Zr6IrBiSb (P-62c)

This crystal was derived from Zr6IrSb2 (P-62m) by replacing 50% of the Sb by Bi in an ordered pattern, then rearranging the Bi and Sb atoms into a pattern of space group P-62c.

Method
The geometry is from r2SCAN (VASP, 450 eV cutoff) under symmetry constraints. Single-point runs followed with OFR2 (VASP). Values from PBEsol (VASP) and the machine-learned potential PET-OMat-S follow a separate relaxation.

Computing times, on virtual CPUs of a shared Intel Xeon server
Method | k-points | One run
r2SCAN (VASP) | 5×5×5 | not given
r2SCAN (GPAW) | 5×5×5 | 64 min on 8 CPUs
PBEsol (VASP) | 5×5×5 | not given
OFR2 (VASP) | 5×5×5 | not given
PET-OMat-S | n/a | under 1 s on 1 CPU
One run is the wall time to compute the 18-atom cell from scratch, at fixed geometry with those k-points, plus any analysis of its bands, orbitals and charges, which differs between methods.

OFR2 is an orbital-free form of r2SCAN, made for metals, which takes the density's Laplacian in place of the kinetic energy density. The density of states is a broadened average over interpolated bands, and can be 20% or more from the value at the Fermi level itself. The k-mesh alone can make changes of about 3% in the density of states, so its trend here is hardly resolved.

Structure
Hexagonal, P-62c (No. 190), with a = 7.928 Å, c = 7.360 Å
Zr 6g (0, 0.5981, 0), 6h (0.0031, 0.2487, 1/4)
Bi 2d (2/3, 1/3, 1/4)
Sb 2c (1/3, 2/3, 1/4)
Ir 2a (0, 0, 0)

Stability
At 0 K, PET-OMat-S finds no imaginary vibration at the zone centre. In r2SCAN another ordering, of space group P-6, lies 4 meV/atom lower.

Properties
Property | Method and value
Formation energy (eV/atom) | r2SCAN gives −0.689, PBEsol gives −0.640, PET-OMat-S gives −0.570
Volume per atom (Å³) | r2SCAN gives 22.26, PBEsol gives 21.59, PET-OMat-S gives 22.43
Bulk modulus (GPa) | PET-OMat-S gives 108
Density of states within 0.4 eV of E_F (states/eV per atom) | r2SCAN gives 0.74, PBEsol gives 0.81, OFR2 gives 0.81

It has no band gap in r2SCAN, and the states at the Fermi level are mainly Zr d.